Relaxed structures: FeCO3

One point defect at a time was put into FeCO3: C vacancy; O vacancy. The perfect cell has 30 atoms. Its lattice was held, and the atoms relaxed.

A neutral C vacancy in FeCO3 (R-3c), 30-atom cell, spin-polarized, relaxed in PBEsol:
29
Lattice="0 -2.6984 4.9637 0 5.3967 4.9637 -7.0106 -4.0475 0" pbc="T T T"
C -4.623 -2.698 1.241
Fe -6.971 -1.491 2.544
Fe -2.227 -1.24 2.55
O -6.222 -5.434 3.74
O -3.618 -4.048 3.723
O -1.686 -2.931 3.718
O -6.222 -2.661 3.706
O -4.03 -1.117 3.709
O -5.965 0 3.723
C -4.676 0 3.723
O -1.607 0 3.723
O -4.03 1.117 3.736
O -1.686 2.931 3.728
Fe -6.971 -6.604 4.901
Fe -4.819 -2.737 4.852
Fe -2.227 1.24 4.896
O -3.03 -2.469 6.139
O -5.287 -4.282 6.176
C -7.004 -1.349 6.205
O -5.71 -1.349 6.205
C -2.395 -1.349 6.205
O -1.095 -1.349 6.205
O -5.287 1.584 6.233
O -0.632 1.575 6.243
O -3.339 2.698 6.205
O -0.632 3.822 6.166
O -3.03 -0.229 6.271
Fe -4.819 0.039 7.557
C -2.328 1.349 8.687

A neutral O vacancy in FeCO3 (R-3c), 30-atom cell, spin-polarized, relaxed in PBEsol:
29
Lattice="0 -2.6984 4.9637 0 5.3967 4.9637 -7.0106 -4.0475 0" pbc="T T T"
C -4.66 -2.678 1.229
Fe -2.28 -1.295 2.579
Fe -6.841 -1.835 2.84
O -6.273 -5.057 3.623
O -3.627 -4.059 3.626
C -6.849 -3.868 3.749
O -1.703 -2.918 3.737
O -5.989 -0.031 3.687
C -4.694 -0.041 3.722
O -4.043 1.079 3.731
O -4.069 -1.165 3.754
O -1.157 0.118 3.799
O -1.679 2.935 3.764
Fe -5.373 -2.755 4.631
Fe -6.979 -6.669 4.902
Fe -2.334 1.33 4.977
O -5.749 -1.333 6.121
O -5.281 1.571 6.143
O -0.686 1.652 6.134
O -0.981 -1.347 6.183
O -2.94 -0.251 6.204
O -3.374 2.746 6.175
C -0.044 2.752 6.172
O -0.641 3.898 6.24
O -5.358 -4.296 6.274
C -2.282 -1.377 6.26
O -2.916 -2.466 6.388
Fe -4.658 -0.042 7.393
C -2.346 1.347 8.671
